Orthorhombic Ti3Ru2Al3 from first principles

The starting structure is that of Ti3Al5 (P4/mmm), with 2/5 of the Al replaced by Ru in one ordered arrangement.

We optimised the atoms and lattice with plane-wave PBE in VASP, keeping the symmetry. We then ran r2SCAN (VASP) and PBEsol (Quantum ESPRESSO) on the result. For comparison we relaxed it with the machine-learned potential PET-OMat-S.

Computing times, on virtual CPUs of a shared server
Method | k-points | One run
PBE (VASP) | 11×8×4 | not given
PBEsol (Quantum ESPRESSO) | 11×8×4 | 7.8 min on 16 CPUs
r2SCAN (VASP) | 11×8×4 | not given
PET-OMat-S | n/a | under 1 s on 1 CPU
One run is the wall time to compute the 8-atom cell from scratch, at fixed geometry with those k-points, plus any analysis of its bands, orbitals and charges, which differs between methods.

The density of states is a broadened average over interpolated bands, and can be 20% or more from the value at the Fermi level itself. The spins were started parallel, and another order may lie lower. The k-mesh alone can make changes of about 3% in the density of states, so its trend here is hardly resolved. A review of the runs doubts the spin moment per atom from PBEsol (Quantum ESPRESSO), as the run may have ended in a false, metastable or unconverged electronic or spin state.

Orthorhombic, Pmm2 (No. 25), with a = 3.176 Å, b = 4.344 Å, c = 8.730 Å
Al 1b (0, 1/2, 0.246), 1c (1/2, 0, 0.237), 1c (1/2, 0, 0.763)
Ti 1a (0, 0, 0.500), 1d (1/2, 1/2, 0.987), 1d (1/2, 1/2, 0.507)
Ru 1b (0, 1/2, 0.753), 1a (0, 0, 0.008)

Property | Method and value
Formation energy (eV/atom) | PBE gives −0.479, PET-OMat-S gives −0.485
Spin moment per atom (μB) | PBE gives 0.07, r2SCAN gives 0.21, PBEsol gives 0.00
Volume per atom (Å³) | PBE gives 15.06, PET-OMat-S gives 15.08
Bulk modulus (GPa) | PET-OMat-S gives 143
Density of states at E_F (states/eV per atom) | PBE gives 0.81, r2SCAN gives 0.61, PBEsol gives 0.84

It has no band gap in PBE, and the states at the Fermi level are mainly Ti d.

At 0 K, PET-OMat-S finds it unstable, with imaginary vibration in a supercell of 64 atoms (down to 67i cm⁻¹).